Relaxed structures: SrNb3O6

In SrNb3O6, one Sr atom in 7 was replaced by Y or Ba. All runs used one cell of 70 atoms, in which the atoms and the lattice relaxed.

SrNb3O6 (R3m), relaxed in PBEsol:
{"group": "R3m", "cell": {"a": 12.0, "c": 2.827}, "sites": [["Nb", "9b", 0.1801, 0.3603, 0.4154], ["O", "18c", 0.1235, 0.453, 0.9427], ["Sr", "3a", 0, 0, 0.2923]]}

Y substituting for Sr in SrNb3O6 (R3m), 1 in 7, relaxed in PBEsol:
{"group": "R3m", "cell": {"a": 11.969, "c": 19.856}, "sites": [["Nb", "9b", 0.0253, 0.5127, 0.5594], ["Nb", "9b", 0.026, 0.513, 0.4164], ["Nb", "9b", 0.0265, 0.5133, 0.9886], ["Nb", "9b", 0.0272, 0.5136, 0.1309], ["Nb", "9b", 0.0275, 0.5137, 0.2736], ["Nb", "9b", 0.0292, 0.5146, 0.8457], ["Nb", "9b", 0.0309, 0.5154, 0.7023], ["O", "18c", 0.0024, 0.2076, 0.1038], ["O", "18c", 0.0032, 0.2147, 0.3893], ["O", "18c", 0.0035, 0.2142, 0.5317], ["O", "18c", 0.0039, 0.2144, 0.9593], ["O", "18c", 0.0039, 0.2139, 0.2474], ["O", "18c", 0.0041, 0.2139, 0.6751], ["O", "18c", 0.0042, 0.2143, 0.8171], ["Sr", "3a", 0, 0, 0.2468], ["Sr", "3a", 0, 0, 0.3889], ["Sr", "3a", 0, 0, 0.5308], ["Sr", "3a", 0, 0, 0.6724], ["Sr", "3a", 0, 0, 0.8146], ["Sr", "3a", 0, 0, 0.9569], ["Y", "3a", 0, 0, 0.1027]]}

Y substituting for Sr in SrNb3O6 (R3m), 1 in 7, relaxed in r2SCAN:
{"group": "R3m", "cell": {"a": 12.069, "c": 19.902}, "sites": [["Nb", "9b", 0.0235, 0.5118, 0.5599], ["Nb", "9b", 0.0244, 0.5122, 0.4167], ["Nb", "9b", 0.0251, 0.5125, 0.9892], ["Nb", "9b", 0.0257, 0.5128, 0.1313], ["Nb", "9b", 0.0258, 0.5129, 0.274], ["Nb", "9b", 0.0275, 0.5137, 0.846], ["Nb", "9b", 0.0296, 0.5148, 0.7026], ["O", "18c", 0.0026, 0.2073, 0.1036], ["O", "18c", 0.0035, 0.2143, 0.3891], ["O", "18c", 0.0038, 0.2137, 0.5316], ["O", "18c", 0.0043, 0.2142, 0.959], ["O", "18c", 0.0043, 0.2134, 0.6748], ["O", "18c", 0.0043, 0.2136, 0.2472], ["O", "18c", 0.0045, 0.2139, 0.8168], ["Sr", "3a", 0, 0, 0.2473], ["Sr", "3a", 0, 0, 0.3892], ["Sr", "3a", 0, 0, 0.5308], ["Sr", "3a", 0, 0, 0.6721], ["Sr", "3a", 0, 0, 0.8145], ["Sr", "3a", 0, 0, 0.9566], ["Y", "3a", 0, 0, 0.1029]]}

Ba substituting for Sr in SrNb3O6 (R3m), 1 in 7, relaxed in PBEsol:
{"group": "R3m", "cell": {"a": 12.021, "c": 19.795}, "sites": [["Ba", "3a", 0, 0, 0.101], ["Nb", "9b", 0.0256, 0.5128, 0.7023], ["Nb", "9b", 0.0263, 0.5131, 0.8455], ["Nb", "9b", 0.0264, 0.5132, 0.5596], ["Nb", "9b", 0.0266, 0.5133, 0.274], ["Nb", "9b", 0.0268, 0.5134, 0.9882], ["Nb", "9b", 0.0268, 0.5134, 0.1312], ["Nb", "9b", 0.0287, 0.5143, 0.417], ["O", "18c", 0.0034, 0.2127, 0.8182], ["O", "18c", 0.0038, 0.2133, 0.6747], ["O", "18c", 0.004, 0.2134, 0.532], ["O", "18c", 0.0041, 0.214, 0.2466], ["O", "18c", 0.0042, 0.214, 0.9605], ["O", "18c", 0.0043, 0.213, 0.3888], ["O", "18c", 0.005, 0.2199, 0.1035], ["Sr", "3a", 0, 0, 0.2453], ["Sr", "3a", 0, 0, 0.3874], ["Sr", "3a", 0, 0, 0.5301], ["Sr", "3a", 0, 0, 0.6718], ["Sr", "3a", 0, 0, 0.8144], ["Sr", "3a", 0, 0, 0.9566]]}

Ba substituting for Sr in SrNb3O6 (R3m), 1 in 7, relaxed in r2SCAN:
{"group": "R3m", "cell": {"a": 12.12, "c": 19.83}, "sites": [["Ba", "3a", 0, 0, 0.1008], ["Nb", "9b", 0.0243, 0.5121, 0.7028], ["Nb", "9b", 0.0251, 0.5125, 0.8458], ["Nb", "9b", 0.0251, 0.5126, 0.56], ["Nb", "9b", 0.0254, 0.5127, 0.1316], ["Nb", "9b", 0.0254, 0.5127, 0.2744], ["Nb", "9b", 0.0255, 0.5127, 0.9886], ["Nb", "9b", 0.0274, 0.5137, 0.4173], ["O", "18c", 0.0036, 0.2122, 0.818], ["O", "18c", 0.0039, 0.2129, 0.6746], ["O", "18c", 0.0042, 0.213, 0.5317], ["O", "18c", 0.0042, 0.2136, 0.2464], ["O", "18c", 0.0043, 0.2136, 0.9603], ["O", "18c", 0.0045, 0.2125, 0.3886], ["O", "18c", 0.0052, 0.2197, 0.1034], ["Sr", "3a", 0, 0, 0.2455], ["Sr", "3a", 0, 0, 0.3874], ["Sr", "3a", 0, 0, 0.5298], ["Sr", "3a", 0, 0, 0.6716], ["Sr", "3a", 0, 0, 0.8139], ["Sr", "3a", 0, 0, 0.956]]}
